Relaxed structures: FePdSi2

Films of FePdSi2 with (001) faces were cut to different thicknesses. Each has the bulk's composition, and bare surfaces. Indices refer to the conventional cell of the ordered crystal (P21). The in-plane lattice was held at the bulk's, and all atoms relaxed.

The (001) surface of FePdSi2 (P21), 4.7 Å film, relaxed in PBE (GPAW) (doubtful):
8
Lattice="4.6488 0 0 0 4.6539 0 0 0 16.7493" pbc="T T F"
Pd 1.973 2.788 6.833
Si 4.277 1.874 7.014
Si 1.97 0.428 7.532
Fe 4.295 4.218 7.691
Fe 0.703 1.891 9.059
Si 3.028 2.755 9.217
Si 0.722 4.201 9.736
Pd 3.025 0.461 9.916

The (001) surface of FePdSi2 (P21), 9.3 Å film, relaxed in PBE (GPAW) (doubtful):
16
Lattice="4.6488 0 0 0 4.6539 0 0 0 21.4133" pbc="T T F"
Pd 1.749 2.833 6.647
Si 0.878 0.581 6.66
Si 3.453 1.601 7.812
Fe 4.139 3.953 7.953
Si 1.764 3.976 8.746
Fe 0.866 1.724 8.976
Pd 3.2 0.765 10.165
Si 4.245 3.182 10.219
Si 0.928 0.855 11.194
Pd 1.973 3.092 11.249
Fe 4.307 4.051 12.438
Si 3.409 1.649 12.668
Fe 1.034 1.626 13.46
Si 1.72 3.928 13.601
Pd 3.424 0.506 14.766
Si 4.295 2.908 14.754

The (001) surface of FePdSi2 (P21), 14.0 Å film, relaxed in PBE (GPAW) (doubtful):
24
Lattice="4.6488 0 0 0 4.6539 0 0 0 26.0773" pbc="T T F"
Si 0.843 0.555 6.648
Pd 1.735 2.804 6.643
Si 3.425 1.565 7.83
Fe 4.121 3.923 7.957
Si 1.756 3.962 8.73
Fe 0.863 1.677 8.959
Pd 3.213 0.725 10.197
Si 4.25 3.147 10.211
Si 0.92 0.819 11.209
Pd 1.959 3.039 11.189
Fe 4.303 4.023 12.507
Si 3.448 1.684 12.68
Si 1.9 4.01 13.398
Fe 1.045 1.696 13.57
Pd 3.389 0.712 14.889
Si 4.428 3.146 14.868
Si 1.098 0.821 15.866
Pd 2.135 3.052 15.88
Fe 4.485 4.004 17.118
Si 3.592 1.635 17.347
Fe 1.227 1.596 18.12
Si 1.923 3.892 18.247
Pd 3.613 0.477 19.434
Si 4.505 2.882 19.429

The (001) surface of FePdSi2 (P21), 18.7 Å film, relaxed in PBE (GPAW) (doubtful):
32
Lattice="4.6488 0 0 0 4.6539 0 0 0 30.7413" pbc="T T F"
Si 0.849 0.536 6.645
Pd 1.74 2.784 6.643
Si 3.43 1.546 7.829
Fe 4.125 3.905 7.955
Si 1.759 3.942 8.729
Fe 0.865 1.659 8.961
Pd 3.214 0.707 10.198
Si 4.25 3.13 10.21
Si 0.919 0.805 11.206
Pd 1.96 3.024 11.19
Fe 4.3 4.011 12.511
Si 3.446 1.661 12.684
Si 1.902 4.008 13.388
Fe 1.049 1.671 13.563
Si 4.431 3.138 14.85
Pd 3.402 0.702 14.916
Pd 2.121 3.028 15.826
Si 1.092 0.811 15.891
Fe 4.473 3.998 17.178
Si 3.62 1.681 17.353
Si 2.076 3.988 18.058
Fe 1.222 1.685 18.23
Si 4.603 3.132 19.535
Pd 3.562 0.697 19.551
Si 1.272 0.803 20.531
Pd 2.309 3.034 20.544
Fe 0.009 3.986 21.78
Si 3.764 1.616 22.012
Fe 1.397 1.578 22.786
Si 2.093 3.873 22.912
Pd 3.783 0.457 24.098
Si 0.025 2.863 24.096
